Relaxed structures: Nb4AlC3

In Nb4AlC3, every Nb atom was replaced by V, Zr, Ta or W. Each began in the structure of Nb4AlC3, and the atoms and the lattice relaxed within its symmetry.

Nb4AlC3 (P63/mmc), relaxed in PBE (ABINIT):
{"group": "P6_3/mmc", "cell": {"a": 3.149, "c": 24.308}, "sites": [["Al", "2c", "1/3", "2/3", 0.25], ["C", "2a", 0, 0, 0], ["C", "4f", "1/3", "2/3", 0.6084], ["Nb", "4e", 0, 0, 0.157], ["Nb", "4f", "1/3", "2/3", 0.0551]]}

V4AlC3 (P63/mmc), relaxed in PBE (ABINIT):
{"group": "P6_3/mmc", "cell": {"a": 2.919, "c": 22.784}, "sites": [["Al", "2c", "1/3", "2/3", 0.25], ["C", "2a", 0, 0, 0], ["C", "4f", "1/3", "2/3", 0.6077], ["V", "4e", 0, 0, 0.1544], ["V", "4f", "1/3", "2/3", 0.0544]]}

Ta4AlC3 (P63/mmc), relaxed in PBE (ABINIT) (doubtful):
{"group": "P6_3/mmc", "cell": {"a": 3.137, "c": 24.256}, "sites": [["Al", "2c", "1/3", "2/3", 0.25], ["C", "2a", 0, 0, 0], ["C", "4f", "1/3", "2/3", 0.6079], ["Ta", "4e", 0, 0, 0.1573], ["Ta", "4f", "1/3", "2/3", 0.0551]]}

W4AlC3 (P63/mmc), relaxed in PBE (ABINIT):
{"group": "P6_3/mmc", "cell": {"a": 3.063, "c": 23.765}, "sites": [["Al", "2c", "1/3", "2/3", 0.25], ["C", "2a", 0, 0, 0], ["C", "4f", "1/3", "2/3", 0.609], ["W", "4e", 0, 0, 0.1576], ["W", "4f", "1/3", "2/3", 0.0535]]}

V4AlC3 (P63/mmc), held on the lattice of Nb4AlC3, relaxed in PBE (ABINIT):
{"group": "P6_3/mmc", "cell": {"a": 3.149, "c": 24.308}, "sites": [["Al", "2c", "1/3", "2/3", 0.25], ["C", "2a", 0, 0, 0], ["C", "4f", "1/3", "2/3", 0.6033], ["V", "4e", 0, 0, 0.1441], ["V", "4f", "1/3", "2/3", 0.0502]]}
